Relaxed structures: ZnHg3Se4

In ZnHg3Se4, every Se atom was replaced by S or Te. Each began in the structure of ZnHg3Se4, and the atoms and the lattice relaxed within its symmetry.

ZnHg3Se4 (Amm2), relaxed in AM05 (VASP):
{"group": "Amm2", "cell": {"a": 4.245, "b": 10.665, "c": 10.263}, "sites": [["Hg", "2a", 0, 0, 0.8228], ["Hg", "4e", 0.5, 0.1822, 0.494], ["Se", "2b", 0.5, 0, 0.3066], ["Se", "2b", 0.5, 0, 0.6754], ["Se", "4d", 0, 0.1731, 0.0138], ["Zn", "2a", 0, 0, 0.1795]]}

ZnHg3Se4 (Amm2), relaxed in BEEF-vdW (VASP):
{"group": "Amm2", "cell": {"a": 4.368, "b": 10.946, "c": 10.515}, "sites": [["Hg", "2a", 0, 0, 0.8228], ["Hg", "4e", 0.5, 0.1827, 0.4929], ["Se", "2b", 0.5, 0, 0.3044], ["Se", "2b", 0.5, 0, 0.6759], ["Se", "4d", 0, 0.1733, 0.0157], ["Zn", "2a", 0, 0, 0.1797]]}

ZnHg3Se4 (Amm2), relaxed in HSE06 (our DFT code):
{"group": "Amm2", "cell": {"a": 4.295, "b": 10.596, "c": 10.251}, "sites": [["Hg", "2a", 0, 0, 0.8214], ["Hg", "4e", 0.5, 0.1827, 0.494], ["Se", "2b", 0.5, 0, 0.3059], ["Se", "2b", 0.5, 0, 0.6781], ["Se", "4d", 0, 0.1756, 0.0134], ["Zn", "2a", 0, 0, 0.1797]]}

ZnHg3Se4 (Amm2), relaxed in HISS (our DFT code):
{"group": "Amm2", "cell": {"a": 4.269, "b": 10.52, "c": 10.174}, "sites": [["Hg", "2a", 0, 0, 0.8213], ["Hg", "4e", 0.5, 0.1829, 0.4937], ["Se", "2b", 0.5, 0, 0.3056], ["Se", "2b", 0.5, 0, 0.6787], ["Se", "4d", 0, 0.1762, 0.0136], ["Zn", "2a", 0, 0, 0.1797]]}

ZnHg3S4 (Amm2), relaxed in BEEF-vdW (VASP):
{"group": "Amm2", "cell": {"a": 4.171, "b": 10.428, "c": 9.979}, "sites": [["Hg", "2a", 0, 0, 0.821], ["Hg", "4e", 0.5, 0.1847, 0.4917], ["S", "2b", 0.5, 0, 0.3031], ["S", "2b", 0.5, 0, 0.6758], ["S", "4d", 0, 0.1728, 0.018], ["Zn", "2a", 0, 0, 0.1808]]}

ZnHg3S4 (Amm2), relaxed in HISS (our DFT code):
{"group": "Amm2", "cell": {"a": 4.08, "b": 10.112, "c": 9.719}, "sites": [["Hg", "2a", 0, 0, 0.8208], ["Hg", "4e", 0.5, 0.1842, 0.4927], ["S", "2b", 0.5, 0, 0.305], ["S", "2b", 0.5, 0, 0.6782], ["S", "4d", 0, 0.1754, 0.0152], ["Zn", "2a", 0, 0, 0.1803]]}

ZnHg3S4 (Amm2), relaxed in LDA (CP2K):
{"group": "Amm2", "cell": {"a": 4.025, "b": 10.066, "c": 9.607}, "sites": [["Hg", "2a", 0, 0, 0.8212], ["Hg", "4e", 0.5, 0.1847, 0.4916], ["S", "2b", 0.5, 0, 0.3049], ["S", "2b", 0.5, 0, 0.6747], ["S", "4d", 0, 0.1728, 0.0171], ["Zn", "2a", 0, 0, 0.1819]]}

ZnHg3Te4 (Amm2), relaxed in r2SCAN (our DFT code):
{"group": "Amm2", "cell": {"a": 4.57, "b": 11.328, "c": 10.975}, "sites": [["Hg", "2a", 0, 0, 0.8252], ["Hg", "4e", 0.5, 0.179, 0.4945], ["Te", "2b", 0.5, 0, 0.3047], ["Te", "2b", 0.5, 0, 0.6804], ["Te", "4d", 0, 0.178, 0.012], ["Zn", "2a", 0, 0, 0.1765]]}

ZnHg3Te4 (Amm2), relaxed in PBEsol (our DFT code):
{"group": "Amm2", "cell": {"a": 4.515, "b": 11.259, "c": 10.907}, "sites": [["Hg", "2a", 0, 0, 0.8248], ["Hg", "4e", 0.5, 0.1794, 0.4949], ["Te", "2b", 0.5, 0, 0.3069], ["Te", "2b", 0.5, 0, 0.6784], ["Te", "4d", 0, 0.1763, 0.0113], ["Zn", "2a", 0, 0, 0.1774]]}

ZnHg3Te4 (Amm2), relaxed in AM05 (VASP):
{"group": "Amm2", "cell": {"a": 4.531, "b": 11.315, "c": 10.98}, "sites": [["Hg", "2a", 0, 0, 0.8245], ["Hg", "4e", 0.5, 0.1795, 0.4955], ["Te", "2b", 0.5, 0, 0.3074], ["Te", "2b", 0.5, 0, 0.6781], ["Te", "4d", 0, 0.1758, 0.0108], ["Zn", "2a", 0, 0, 0.1773]]}

ZnHg3Te4 (Amm2), relaxed in BEEF-vdW (VASP):
{"group": "Amm2", "cell": {"a": 4.671, "b": 11.626, "c": 11.259}, "sites": [["Hg", "2a", 0, 0, 0.8248], ["Hg", "4e", 0.5, 0.1796, 0.4945], ["Te", "2b", 0.5, 0, 0.305], ["Te", "2b", 0.5, 0, 0.6792], ["Te", "4d", 0, 0.1764, 0.0124], ["Zn", "2a", 0, 0, 0.1772]]}

ZnHg3Te4 (Amm2), relaxed in HSE06 (our DFT code):
{"group": "Amm2", "cell": {"a": 4.567, "b": 11.314, "c": 11.006}, "sites": [["Hg", "2a", 0, 0, 0.8237], ["Hg", "4e", 0.5, 0.1797, 0.4957], ["Te", "2b", 0.5, 0, 0.3075], ["Te", "2b", 0.5, 0, 0.6797], ["Te", "4d", 0, 0.1774, 0.0101], ["Zn", "2a", 0, 0, 0.1775]]}

ZnHg3Te4 (Amm2), relaxed in HISS (our DFT code):
{"group": "Amm2", "cell": {"a": 4.54, "b": 11.242, "c": 10.932}, "sites": [["Hg", "2a", 0, 0, 0.8239], ["Hg", "4e", 0.5, 0.1797, 0.4956], ["Te", "2b", 0.5, 0, 0.3073], ["Te", "2b", 0.5, 0, 0.6802], ["Te", "4d", 0, 0.1779, 0.01], ["Zn", "2a", 0, 0, 0.1774]]}

ZnHg3Te4 (Amm2), relaxed in LDA (CP2K):
{"group": "Amm2", "cell": {"a": 4.497, "b": 11.188, "c": 10.826}, "sites": [["Hg", "2a", 0, 0, 0.8251], ["Hg", "4e", 0.5, 0.1794, 0.4943], ["Te", "2b", 0.5, 0, 0.3061], ["Te", "2b", 0.5, 0, 0.6785], ["Te", "4d", 0, 0.1765, 0.012], ["Zn", "2a", 0, 0, 0.1778]]}

ZnHg3S4 (Amm2), held on the lattice of ZnHg3Se4, relaxed in r2SCAN (our DFT code):
{"group": "Amm2", "cell": {"a": 4.272, "b": 10.671, "c": 10.242}, "sites": [["Hg", "2a", 0, 0, 0.821], ["Hg", "4e", 0.5, 0.1835, 0.4967], ["S", "2b", 0.5, 0, 0.3043], ["S", "2b", 0.5, 0, 0.6766], ["S", "4d", 0, 0.1723, 0.0137], ["Zn", "2a", 0, 0, 0.1774]]}

ZnHg3S4 (Amm2), held on the lattice of ZnHg3Se4, relaxed in PBEsol (our DFT code):
{"group": "Amm2", "cell": {"a": 4.23, "b": 10.607, "c": 10.19}, "sites": [["Hg", "2a", 0, 0, 0.8212], ["Hg", "4e", 0.5, 0.1834, 0.4974], ["S", "2b", 0.5, 0, 0.3064], ["S", "2b", 0.5, 0, 0.6752], ["S", "4d", 0, 0.1714, 0.0123], ["Zn", "2a", 0, 0, 0.1779]]}

ZnHg3S4 (Amm2), held on the lattice of ZnHg3Se4, relaxed in BEEF-vdW (VASP):
{"group": "Amm2", "cell": {"a": 4.368, "b": 10.947, "c": 10.515}, "sites": [["Hg", "2a", 0, 0, 0.8209], ["Hg", "4e", 0.5, 0.1843, 0.497], ["S", "2b", 0.5, 0, 0.3033], ["S", "2b", 0.5, 0, 0.6757], ["S", "4d", 0, 0.1705, 0.0142], ["Zn", "2a", 0, 0, 0.1776]]}

ZnHg3S4 (Amm2), held on the lattice of ZnHg3Se4, relaxed in HSE06 (our DFT code):
{"group": "Amm2", "cell": {"a": 4.295, "b": 10.596, "c": 10.25}, "sites": [["Hg", "2a", 0, 0, 0.8201], ["Hg", "4e", 0.5, 0.1837, 0.4973], ["S", "2b", 0.5, 0, 0.3065], ["S", "2b", 0.5, 0, 0.6779], ["S", "4d", 0, 0.1738, 0.0116], ["Zn", "2a", 0, 0, 0.1776]]}

ZnHg3S4 (Amm2), held on the lattice of ZnHg3Se4, relaxed in HISS (our DFT code):
{"group": "Amm2", "cell": {"a": 4.27, "b": 10.519, "c": 10.171}, "sites": [["Hg", "2a", 0, 0, 0.8195], ["Hg", "4e", 0.5, 0.1842, 0.4972], ["S", "2b", 0.5, 0, 0.3065], ["S", "2b", 0.5, 0, 0.6786], ["S", "4d", 0, 0.1745, 0.0116], ["Zn", "2a", 0, 0, 0.1779]]}

ZnHg3S4 (Amm2), held on the lattice of ZnHg3Se4, relaxed in LDA (CP2K):
{"group": "Amm2", "cell": {"a": 4.201, "b": 10.517, "c": 10.094}, "sites": [["Hg", "2a", 0, 0, 0.8206], ["Hg", "4e", 0.5, 0.1841, 0.4966], ["S", "2b", 0.5, 0, 0.3063], ["S", "2b", 0.5, 0, 0.6745], ["S", "4d", 0, 0.1707, 0.0132], ["Zn", "2a", 0, 0, 0.179]]}
